Relaxed structures: Mg3Sc2Au2Zn

In Mg3Sc2Au2Zn, every Mg atom was replaced by Al, Ag or In. Each began in the structure of Mg3Sc2Au2Zn, and the atoms and the lattice relaxed within its symmetry.

Al3Sc2Au2Zn (P-4m2), unstable to distortion according to a learned potential, relaxed in PBEsol:
{"group": "P-4m2", "cell": {"a": 4.219, "c": 7.607}, "sites": [["Al", "1a", 0, 0, 0], ["Al", "2g", 0, 0.5, 0.7454], ["Au", "1b", 0.5, 0.5, 0], ["Au", "1d", 0, 0, 0.5], ["Sc", "2g", 0, 0.5, 0.2583], ["Zn", "1c", 0.5, 0.5, 0.5]]}

Al3Sc2Au2Zn (P-4m2), unstable to distortion according to a learned potential, relaxed in HSE06:
{"group": "P-4m2", "cell": {"a": 4.275, "c": 7.612}, "sites": [["Al", "1a", 0, 0, 0], ["Al", "2g", 0, 0.5, 0.7479], ["Au", "1b", 0.5, 0.5, 0], ["Au", "1d", 0, 0, 0.5], ["Sc", "2g", 0, 0.5, 0.258], ["Zn", "1c", 0.5, 0.5, 0.5]]}

Ag3Sc2Au2Zn (P-4m2), unstable to distortion according to a learned potential, relaxed in PBEsol:
{"group": "P-4m2", "cell": {"a": 4.206, "c": 7.79}, "sites": [["Ag", "1a", 0, 0, 0], ["Ag", "2g", 0, 0.5, 0.7432], ["Au", "1b", 0.5, 0.5, 0], ["Au", "1d", 0, 0, 0.5], ["Sc", "2g", 0, 0.5, 0.2504], ["Zn", "1c", 0.5, 0.5, 0.5]]}

Ag3Sc2Au2Zn (P-4m2), unstable to distortion according to a learned potential, relaxed in HSE06:
{"group": "P-4m2", "cell": {"a": 4.258, "c": 7.933}, "sites": [["Ag", "1a", 0, 0, 0], ["Ag", "2g", 0, 0.5, 0.7427], ["Au", "1b", 0.5, 0.5, 0], ["Au", "1d", 0, 0, 0.5], ["Sc", "2g", 0, 0.5, 0.2493], ["Zn", "1c", 0.5, 0.5, 0.5]]}

In3Sc2Au2Zn (P-4m2), unstable to distortion according to a learned potential, relaxed in PBEsol:
{"group": "P-4m2", "cell": {"a": 4.391, "c": 8.028}, "sites": [["Au", "1b", 0.5, 0.5, 0], ["Au", "1d", 0, 0, 0.5], ["In", "1a", 0, 0, 0], ["In", "2g", 0, 0.5, 0.7338], ["Sc", "2g", 0, 0.5, 0.264], ["Zn", "1c", 0.5, 0.5, 0.5]]}

In3Sc2Au2Zn (P-4m2), unstable to distortion according to a learned potential, relaxed in HSE06:
{"group": "P-4m2", "cell": {"a": 4.474, "c": 7.988}, "sites": [["Au", "1b", 0.5, 0.5, 0], ["Au", "1d", 0, 0, 0.5], ["In", "1a", 0, 0, 0], ["In", "2g", 0, 0.5, 0.7348], ["Sc", "2g", 0, 0.5, 0.2649], ["Zn", "1c", 0.5, 0.5, 0.5]]}

In3Sc2Au2Zn (P-4m2), held on the lattice of Mg3Sc2Au2Zn, relaxed in r2SCAN:
{"group": "P-4m2", "cell": {"a": 4.704, "c": 6.708}, "sites": [["Au", "1b", 0.5, 0.5, 0], ["Au", "1d", 0, 0, 0.5], ["In", "1a", 0, 0, 0], ["In", "2g", 0, 0.5, 0.7367], ["Sc", "2g", 0, 0.5, 0.2615], ["Zn", "1c", 0.5, 0.5, 0.5]]}

In3Sc2Au2Zn (P-4m2), held on the lattice of Mg3Sc2Au2Zn, relaxed in PBEsol:
{"group": "P-4m2", "cell": {"a": 4.674, "c": 6.669}, "sites": [["Au", "1b", 0.5, 0.5, 0], ["Au", "1d", 0, 0, 0.5], ["In", "1a", 0, 0, 0], ["In", "2g", 0, 0.5, 0.7366], ["Sc", "2g", 0, 0.5, 0.2609], ["Zn", "1c", 0.5, 0.5, 0.5]]}

In3Sc2Au2Zn (P-4m2), held on the lattice of Mg3Sc2Au2Zn, relaxed in HSE06:
{"group": "P-4m2", "cell": {"a": 4.701, "c": 6.787}, "sites": [["Au", "1b", 0.5, 0.5, 0], ["Au", "1d", 0, 0, 0.5], ["In", "1a", 0, 0, 0], ["In", "2g", 0, 0.5, 0.7375], ["Sc", "2g", 0, 0.5, 0.2611], ["Zn", "1c", 0.5, 0.5, 0.5]]}
